Relaxed structures: Sn4S6SeTe

One point defect at a time was put into Sn4S6SeTe: Te-on-S antisite (site 1 of 2); S vacancy (site 2 of 2); Te interstitial. The perfect cell has 24 atoms. Its lattice was held, and the atoms relaxed.

Sn4S6SeTe (R3m), relaxed in r2SCAN+D3(BJ) (VASP):
{"group": "R3m", "cell": {"a": 7.593, "c": 17.913}, "sites": [["S", "9b", 0.0178, 0.5089, 0.1259], ["S", "9b", 0.1747, 0.3493, 0.9551], ["Se", "3a", 0, 0, 0.1178], ["Sn", "3a", 0, 0, 0.3735], ["Sn", "9b", 0.0024, 0.5012, 0.8742], ["Te", "3a", 0, 0, 0.6433]]}

Sn4S6SeTe (R3m), relaxed in optB88-vdW (SIESTA):
{"group": "R3m", "cell": {"a": 7.76, "c": 18.249}, "sites": [["S", "9b", 0.0149, 0.5074, 0.1253], ["S", "9b", 0.1733, 0.3466, 0.9556], ["Se", "3a", 0, 0, 0.1166], ["Sn", "3a", 0, 0, 0.3736], ["Sn", "9b", 0.0024, 0.5012, 0.8742], ["Te", "3a", 0, 0, 0.6444]]}

A neutral Te-on-S antisite (site 1 of 2) in Sn4S6SeTe (R3m), 24-atom cell, relaxed in r2SCAN (VASP):
24
Lattice="-3.8292 6.6324 0 3.8292 6.6324 0 0 -4.4216 -12.0201" pbc="T T T"
Sn -0.004 -0.002 -11.269
Se -0.013 8.836 -9.916
S 2.019 5.587 -9.768
S 0.007 2.08 -9.748
S -2.024 5.598 -9.748
Sn -0.012 -2.245 -8.327
Sn -1.95 1.112 -8.327
Sn 1.927 1.112 -8.275
S -2.026 3.252 -6.856
S 2.026 3.269 -6.864
S 0.015 6.753 -6.864
Te -0.055 -0.032 -6.504
Sn 0.025 8.858 -5.32
Se 0.052 4.452 -3.829
Te -2.093 7.635 -3.789
S 1.812 7.832 -3.73
S 0.031 10.918 -3.73
Sn -1.866 3.344 -2.256
Sn 1.927 3.379 -2.203
Sn 0.06 6.612 -2.203
S 0.018 2.363 -0.762
S -1.774 5.466 -0.762
S 1.851 5.49 -0.765
Te 0.047 8.871 -0.407

A neutral Te-on-S antisite (site 1 of 2) in Sn4S6SeTe (R3m), 24-atom cell, relaxed in PBEsol (VASP):
24
Lattice="-3.7965 6.5757 0 3.7965 6.5757 0 0 -4.3838 -11.8914" pbc="T T T"
Sn -0.005 -0.003 -11.153
Se -0.025 8.753 -9.847
S 0.005 2.089 -9.658
S -1.984 5.535 -9.658
S 1.969 5.52 -9.68
Sn -0.011 -2.235 -8.243
Sn -1.941 1.108 -8.243
Sn 1.906 1.1 -8.179
S -1.986 3.237 -6.774
S 1.986 3.258 -6.77
S 0.018 6.667 -6.77
Te -0.058 -0.033 -6.379
Sn 0.02 8.779 -5.263
Se 0.066 4.422 -3.822
Te -2.125 7.541 -3.77
S 1.825 7.755 -3.712
S 0.035 10.854 -3.712
Sn -1.842 3.32 -2.238
Sn 1.918 3.354 -2.179
Sn 0.068 6.56 -2.179
S 0.023 2.313 -0.746
S -1.782 5.439 -0.746
S 1.862 5.459 -0.737
Te 0.06 8.802 -0.348

A neutral Te-on-S antisite (site 1 of 2) in Sn4S6SeTe (R3m), 24-atom cell, relaxed in optB88-vdW (SIESTA):
24
Lattice="-3.8799 6.7202 0 3.8799 6.7202 0 0 -4.4801 -12.1657" pbc="T T T"
Sn -0.007 -0.004 -11.406
Se -0.026 8.945 -10.082
S 0.002 2.147 -9.886
S -2.019 5.649 -9.886
S 2.004 5.637 -9.902
Sn -0.012 -2.288 -8.433
Sn -1.987 1.134 -8.433
Sn 1.945 1.123 -8.372
S -2.021 3.313 -6.924
S 2.016 3.331 -6.925
S 0.013 6.801 -6.925
Te -0.064 -0.037 -6.546
Sn 0.019 8.971 -5.381
Se 0.065 4.518 -3.918
Te -2.159 7.714 -3.837
S 1.875 7.918 -3.798
S 0.035 11.105 -3.798
Sn -1.884 3.392 -2.288
Sn 1.961 3.435 -2.227
Sn 0.075 6.701 -2.227
S 0.024 2.357 -0.757
S -1.827 5.562 -0.757
S 1.916 5.586 -0.749
Te 0.057 8.993 -0.368

A neutral S vacancy (site 2 of 2) in Sn4S6SeTe (R3m), 24-atom cell, relaxed in r2SCAN (VASP):
23
Lattice="-3.8292 6.6324 0 3.8292 6.6324 0 0 -4.4216 -12.0201" pbc="T T T"
Sn 0.011 0.107 -11.272
S -2.042 5.557 -9.853
S 0.292 2.146 -9.841
Se 0.084 8.979 -9.814
S 1.955 5.963 -9.641
Sn -0.259 -2.112 -8.457
Sn 2.057 1.007 -8.333
Sn -1.639 1.515 -7.997
S 1.975 3.162 -6.811
S 0.097 6.79 -6.748
Te 0.356 -0.385 -6.411
Sn -0.338 8.637 -5.149
Se -0.096 4.381 -3.882
S 1.692 7.804 -3.798
S -0.129 10.798 -3.786
S -2.019 7.692 -3.621
Sn -1.971 3.309 -2.266
Sn -0.031 6.567 -2.258
Sn 1.798 3.289 -2.217
S 1.826 5.464 -0.892
S -0.09 2.372 -0.75
S -1.836 5.479 -0.808
Te -0.041 8.809 -0.439

A neutral S vacancy (site 2 of 2) in Sn4S6SeTe (R3m), 24-atom cell, relaxed in PBEsol (VASP):
23
Lattice="-3.7965 6.5757 0 3.7965 6.5757 0 0 -4.3838 -11.8914" pbc="T T T"
Sn 0.004 0.106 -11.171
S -2.006 5.5 -9.757
S 0.258 2.166 -9.741
Se 0.099 8.889 -9.745
S 1.915 5.863 -9.548
Sn -0.218 -2.095 -8.338
Sn 2.029 1.015 -8.248
Sn -1.661 1.403 -7.948
S 1.95 3.163 -6.731
S 0.083 6.687 -6.668
Te 0.349 -0.335 -6.266
Sn -0.323 8.574 -5.09
Se -0.073 4.352 -3.871
S 1.716 7.739 -3.8
S -0.122 10.749 -3.772
S -2.035 7.622 -3.602
Sn -1.953 3.287 -2.245
Sn 1.788 3.265 -2.19
Sn -0.023 6.518 -2.233
S 1.846 5.432 -0.853
S -1.852 5.451 -0.776
S -0.087 2.326 -0.721
Te -0.045 8.735 -0.388

A neutral S vacancy (site 2 of 2) in Sn4S6SeTe (R3m), 24-atom cell, relaxed in optB88-vdW (SIESTA):
23
Lattice="-3.8799 6.7202 0 3.8799 6.7202 0 0 -4.4801 -12.1657" pbc="T T T"
Sn -0.003 0.102 -11.419
S 0.295 2.217 -9.976
S -2.053 5.591 -9.984
Se 0.1 9.089 -9.982
S 1.938 6.017 -9.762
Sn -0.276 -2.152 -8.526
Sn 2.102 1.001 -8.449
Sn -1.661 1.516 -8.114
S 1.949 3.215 -6.888
S 0.119 6.84 -6.814
Te 0.374 -0.365 -6.424
Sn -0.334 8.767 -5.208
Se -0.079 4.448 -3.968
S 1.768 7.912 -3.883
S -0.134 10.997 -3.856
S -2.083 7.78 -3.689
Sn -1.999 3.364 -2.296
Sn -0.014 6.66 -2.282
Sn 1.817 3.331 -2.239
S 1.894 5.548 -0.867
S -1.899 5.579 -0.793
S -0.099 2.362 -0.736
Te -0.049 8.93 -0.405

A neutral Te interstitial in Sn4S6SeTe (R3m), 24-atom cell, relaxed in r2SCAN (VASP):
{"group": "R3m", "cell": {"a": 7.658, "c": 36.06}, "sites": [["S", "9b", 0.0096, 0.5048, 0.8117], ["S", "9b", 0.0131, 0.5065, 0.3097], ["S", "9b", 0.1725, 0.345, 0.3955], ["S", "9b", 0.1734, 0.3468, 0.8973], ["Se", "3a", 0, 0, 0.0594], ["Se", "3a", 0, 0, 0.5589], ["Sn", "3a", 0, 0, 0.191], ["Sn", "3a", 0, 0, 0.6828], ["Sn", "9b", 0.1674, 0.3348, 0.7704], ["Sn", "9b", 0.1682, 0.3364, 0.2702], ["Te", "3a", 0, 0, 0.3208], ["Te", "3a", 0, 0, 0.4375], ["Te", "3a", 0, 0, 0.8218]]}

A neutral Te interstitial in Sn4S6SeTe (R3m), 24-atom cell, relaxed in PBEsol (VASP):
{"group": "R3m", "cell": {"a": 7.593, "c": 35.674}, "sites": [["S", "9b", 0.0062, 0.5031, 0.8125], ["S", "9b", 0.0085, 0.5042, 0.3102], ["S", "9b", 0.1706, 0.3412, 0.3946], ["S", "9b", 0.171, 0.3421, 0.8965], ["Se", "3a", 0, 0, 0.0586], ["Se", "3a", 0, 0, 0.5579], ["Sn", "3a", 0, 0, 0.191], ["Sn", "3a", 0, 0, 0.6825], ["Sn", "9b", 0.167, 0.3341, 0.7705], ["Sn", "9b", 0.1681, 0.3363, 0.2702], ["Te", "3a", 0, 0, 0.322], ["Te", "3a", 0, 0, 0.4374], ["Te", "3a", 0, 0, 0.8234]]}

A neutral Te interstitial in Sn4S6SeTe (R3m), 24-atom cell, relaxed in r2SCAN+D3(BJ) (VASP):
{"group": "R3m", "cell": {"a": 7.593, "c": 35.827}, "sites": [["S", "9b", 0.0104, 0.5052, 0.4363], ["S", "9b", 0.0105, 0.5052, 0.9384], ["S", "9b", 0.1709, 0.3418, 0.5211], ["S", "9b", 0.1716, 0.3433, 0.0233], ["Se", "3a", 0, 0, 0.4416], ["Se", "3a", 0, 0, 0.9412], ["Sn", "3a", 0, 0, 0.3173], ["Sn", "3a", 0, 0, 0.809], ["Sn", "9b", 0.0013, 0.5006, 0.563], ["Sn", "9b", 0.0029, 0.5015, 0.0631], ["Te", "3a", 0, 0, 0.1776], ["Te", "3a", 0, 0, 0.5625], ["Te", "3a", 0, 0, 0.6787]]}

A neutral Te interstitial in Sn4S6SeTe (R3m), 24-atom cell, relaxed in optB88-vdW (SIESTA):
{"group": "R3m", "cell": {"a": 7.76, "c": 36.497}, "sites": [["S", "9b", 0.0065, 0.5033, 0.4366], ["S", "9b", 0.0075, 0.5038, 0.939], ["S", "9b", 0.1699, 0.3399, 0.023], ["S", "9b", 0.17, 0.3399, 0.5205], ["Se", "3a", 0, 0, 0.4423], ["Se", "3a", 0, 0, 0.9419], ["Sn", "3a", 0, 0, 0.3177], ["Sn", "3a", 0, 0, 0.8085], ["Sn", "9b", 0.0011, 0.5005, 0.563], ["Sn", "9b", 0.0031, 0.5016, 0.0631], ["Te", "3a", 0, 0, 0.177], ["Te", "3a", 0, 0, 0.5622], ["Te", "3a", 0, 0, 0.6783]]}
